Relaxed structures: SrMgInAl2

One point defect at a time was put into SrMgInAl2: Al-on-Mg antisite; Mg-on-Al antisite (8-fold site); O interstitial. The perfect cell has 25 atoms. Its lattice was held, and the atoms relaxed.

SrMgInAl2 (Imm2), relaxed in r2SCAN+D3(BJ):
{"group": "Imm2", "cell": {"a": 4.479, "b": 4.534, "c": 12.017}, "sites": [["Al", "2a", 0, 0, 0.6103], ["Al", "2b", 0, 0.5, 0.24], ["In", "2a", 0, 0, 0.3857], ["Mg", "2b", 0, 0.5, 0.7418], ["Sr", "2a", 0, 0, 0.9989]]}

A neutral Al-on-Mg antisite in SrMgInAl2 (Imm2), 25-atom cell, relaxed in r2SCAN:
25
Lattice="6.7605 -2.2825 6.04 -6.7605 2.2825 6.04 -2.2535 -6.8474 6.04" pbc="T T T"
Sr 0 0 0.017
Mg 0.01 -2.302 3.125
Al -2.238 0.023 3.119
Al 0 0 4.702
Sr -2.241 -2.286 6.03
Sr 2.257 -2.267 6.074
In -4.488 -4.538 7.392
In -4.526 -0.027 7.392
In 0 0 7.427
In 0.038 -4.56 7.475
In 4.469 -4.57 7.475
Mg -2.274 0.004 9.149
Al -0.016 -6.871 9.159
Al 2.253 -4.565 9.192
Mg -2.263 -4.545 9.165
Al -4.507 -2.282 9.179
Al -0.023 -2.266 9.196
Al 2.249 -6.796 10.692
Al 2.258 -2.334 10.692
Al -6.734 -2.304 10.772
Al -2.28 -2.261 10.772
Sr -4.511 -4.58 12.114
Sr -0.013 -4.561 12.07
Mg 0.021 -6.852 15.189
Al -2.23 -4.581 15.236

A neutral Al-on-Mg antisite in SrMgInAl2 (Imm2), 25-atom cell, relaxed in PBEsol:
25
Lattice="6.7052 -2.2598 6.0119 -6.7052 2.2598 6.0119 -2.2351 -6.7794 6.0119" pbc="T T T"
Sr 0 0 0.007
Mg 0.008 -2.279 3.11
Al -2.221 0.021 3.105
Al 0 0 4.691
Sr -2.224 -2.265 5.989
Sr 2.24 -2.244 6.034
In -4.454 -4.493 7.355
In 0.042 -4.512 7.434
In 4.428 -4.527 7.434
In -4.486 -0.026 7.354
In 0 0 7.388
Al -0.014 -6.801 9.117
Mg -2.243 -4.501 9.122
Al -4.47 -2.26 9.137
Mg -2.254 0.002 9.11
Al 2.235 -4.52 9.154
Al -0.02 -2.244 9.155
Al 2.229 -6.735 10.657
Al -6.68 -2.278 10.735
Al 2.241 -2.305 10.657
Al -2.26 -2.242 10.735
Sr -4.475 -4.535 12.046
Sr -0.011 -4.515 12.001
Mg 0.019 -6.781 15.122
Al -2.215 -4.535 15.167

A neutral Al-on-Mg antisite in SrMgInAl2 (Imm2), 25-atom cell, relaxed in r2SCAN+D3(BJ):
25
Lattice="6.7185 -2.2669 6.0083 -6.7185 2.2669 6.0083 -2.2395 -6.8006 6.0083" pbc="T T T"
Sr 0 0 0.016
Mg 0.009 -2.286 3.109
Al -2.225 0.022 3.103
Al 0 0 4.68
Sr -2.227 -2.271 5.998
Sr 2.243 -2.252 6.041
In -4.462 -4.508 7.353
In 0.036 -4.529 7.432
In 4.443 -4.539 7.432
In -4.496 -0.026 7.353
In 0 0 7.387
Al -0.015 -6.823 9.111
Mg -2.249 -4.515 9.117
Al 2.24 -4.534 9.143
Al -4.479 -2.267 9.13
Al -0.023 -2.251 9.147
Mg -2.26 0.004 9.102
Al 2.235 -6.752 10.64
Al 2.244 -2.316 10.64
Al -6.693 -2.287 10.717
Al -2.265 -2.246 10.717
Sr -4.483 -4.548 12.049
Sr -0.012 -4.53 12.006
Mg 0.02 -6.805 15.11
Al -2.217 -4.549 15.155

A neutral Mg-on-Al antisite (8-fold site) in SrMgInAl2 (Imm2), 25-atom cell, relaxed in r2SCAN:
25
Lattice="6.7605 -2.2825 6.04 -6.7605 2.2825 6.04 -2.2535 -6.8474 6.04" pbc="T T T"
Mg 0.004 -2.265 3.111
Al -2.276 -0.013 3.154
Al -0.069 -0.002 4.743
Sr -2.253 -2.282 6.056
Sr 2.258 -2.264 6.069
In -4.487 -4.583 7.445
In 4.507 -4.565 7.416
In 0.001 -4.516 7.388
In -4.508 -0.049 7.388
Mg 0 -6.847 9.147
Mg -2.233 -4.573 9.177
Mg 2.25 -4.583 9.152
Al -4.493 -2.287 9.172
Al -0.014 -2.278 9.172
Mg -2.274 0.008 9.177
Al -6.737 -2.266 10.725
Al -2.253 -2.282 10.745
Al 2.23 -2.299 10.725
Al 2.323 -6.845 10.783
Sr -8.995 -4.57 12.078
Sr -4.526 -4.56 12.078
Sr -0.004 -4.584 12.109
In -2.274 -6.83 13.485
Mg 0 -6.847 15.201
Al -2.231 -4.552 15.234

A neutral Mg-on-Al antisite (8-fold site) in SrMgInAl2 (Imm2), 25-atom cell, relaxed in PBEsol:
25
Lattice="6.7052 -2.2598 6.0119 -6.7052 2.2598 6.0119 -2.2351 -6.7794 6.0119" pbc="T T T"
Mg 0.005 -2.243 3.096
Al -2.256 -0.014 3.136
Al -0.066 -0.003 4.732
Sr -2.235 -2.26 6.019
Sr 2.24 -2.242 6.037
Sr -6.685 2.254 6.002
In -0.001 -4.468 7.349
In -4.469 -0.052 7.349
In -4.451 -4.537 7.406
In 4.47 -4.52 7.378
Mg 0 -6.779 9.102
Mg -2.216 -4.527 9.135
Mg 2.23 -4.536 9.108
Al -4.455 -2.265 9.13
Al -0.015 -2.255 9.13
Mg -2.254 0.007 9.135
Al 2.301 -6.776 10.744
Al -2.235 -2.26 10.708
Al 2.213 -2.276 10.687
Al -6.683 -2.244 10.687
Sr -4.49 -4.514 12.014
Sr -0.005 -4.538 12.049
In -2.255 -6.762 13.418
Mg 0 -6.779 15.131
Al -2.214 -4.505 15.16

A neutral Mg-on-Al antisite (8-fold site) in SrMgInAl2 (Imm2), 25-atom cell, relaxed in r2SCAN+D3(BJ):
25
Lattice="6.7185 -2.2669 6.0083 -6.7185 2.2669 6.0083 -2.2395 -6.8006 6.0083" pbc="T T T"
Mg 0.003 -2.249 3.095
Al -2.261 -0.013 3.136
Al -0.067 -0.002 4.72
Sr -2.24 -2.267 6.024
Sr 2.244 -2.248 6.036
In 0.001 -4.486 7.349
In -4.48 -0.047 7.349
In -4.459 -4.551 7.404
In 4.479 -4.534 7.376
Mg 0 -6.801 9.098
Mg 2.236 -4.551 9.103
Mg -2.22 -4.541 9.128
Al -4.465 -2.271 9.124
Al -0.014 -2.263 9.124
Mg -2.259 0.007 9.128
Al 2.306 -6.799 10.728
Al -6.696 -2.25 10.672
Al -2.24 -2.267 10.691
Al 2.217 -2.284 10.672
Sr -0.004 -4.553 12.044
Sr -8.939 -4.539 12.015
Sr -4.498 -4.529 12.015
In -2.259 -6.784 13.412
Mg 0 -6.801 15.121
Al -2.218 -4.52 15.152

A neutral O interstitial in SrMgInAl2 (Imm2), 25-atom cell, relaxed in r2SCAN:
26
Lattice="6.7605 -2.2825 6.04 -6.7605 2.2825 6.04 -2.2535 -6.8474 6.04" pbc="T T T"
Mg 0 -2.276 3.066
Al -2.3 -0.022 3.092
Al -0.066 -0.014 4.677
Sr -2.315 -2.362 5.976
Sr 2.221 -2.3 6.046
In 4.512 -4.536 7.302
In -4.552 -0.033 7.348
In -4.553 -4.595 7.412
In 0.014 -4.596 7.392
In -0.073 0.006 7.417
Al -0.082 -6.863 9.146
Mg -2.276 -4.612 9.091
Mg 2.304 -4.602 9.127
Al -4.499 -2.304 9.131
Al -0.021 -2.304 9.12
Mg -2.34 -0.098 9.091
O 3.41 -5.978 10.114
Al -6.693 -2.287 10.693
Al -2.246 -2.335 10.67
Al 2.201 -2.318 10.688
Al 2.074 -7.004 10.76
Sr -4.526 -4.594 12.011
Sr 0.005 -0.033 12.041
Sr -0.085 -4.571 12.071
Al -2.092 -4.471 15.085
Mg -0.051 -6.87 15.175

A neutral O interstitial in SrMgInAl2 (Imm2), 25-atom cell, relaxed in PBEsol:
26
Lattice="6.7052 -2.2598 6.0119 -6.7052 2.2598 6.0119 -2.2351 -6.7794 6.0119" pbc="T T T"
Mg -0.005 -2.258 3.048
Al -2.283 -0.024 3.078
Al -0.063 -0.017 4.661
Sr -2.295 -2.333 5.954
Sr 2.203 -2.281 6.006
In 0.009 -4.551 7.346
In 4.467 -4.494 7.268
In -4.513 -0.029 7.312
In -4.516 -4.55 7.378
In -0.064 -0.003 7.365
Mg -2.307 -0.082 9.047
Al -0.079 -6.797 9.095
Mg -2.254 -4.565 9.051
Mg 2.268 -4.555 9.08
Al -4.462 -2.279 9.084
Al -0.018 -2.283 9.076
O 3.398 -5.897 10.094
Al -2.228 -2.308 10.63
Al 2.052 -6.935 10.724
Al -6.64 -2.268 10.653
Al 2.181 -2.292 10.651
Sr -4.486 -4.549 11.944
Sr -0.081 -4.524 12.012
Sr 0.003 -0.031 11.983
Al -2.083 -4.451 15.008
Mg -0.052 -6.802 15.103

A neutral O interstitial in SrMgInAl2 (Imm2), 25-atom cell, relaxed in r2SCAN+D3(BJ):
26
Lattice="6.7185 -2.2669 6.0083 -6.7185 2.2669 6.0083 -2.2395 -6.8006 6.0083" pbc="T T T"
Mg -0.001 -2.261 3.049
Al -2.286 -0.023 3.076
Al -0.065 -0.015 4.654
Sr -2.297 -2.343 5.951
Sr 2.206 -2.285 6.013
In 0.013 -4.566 7.35
In 4.483 -4.505 7.263
In -4.525 -0.031 7.308
In -4.525 -4.564 7.373
In -0.072 0.003 7.375
Mg -2.262 -4.58 9.044
Mg -2.325 -0.094 9.041
Al -0.082 -6.817 9.094
Mg 2.285 -4.57 9.079
Al -4.47 -2.288 9.081
Al -0.019 -2.29 9.071
O 3.395 -5.935 10.066
Al -6.65 -2.272 10.639
Al -2.233 -2.317 10.615
Al 2.187 -2.301 10.635
Al 2.057 -6.957 10.706
Sr -4.497 -4.563 11.948
Sr -0.085 -4.538 12.009
Sr 0.004 -0.029 11.974
Al -2.077 -4.45 15.002
Mg -0.05 -6.823 15.095
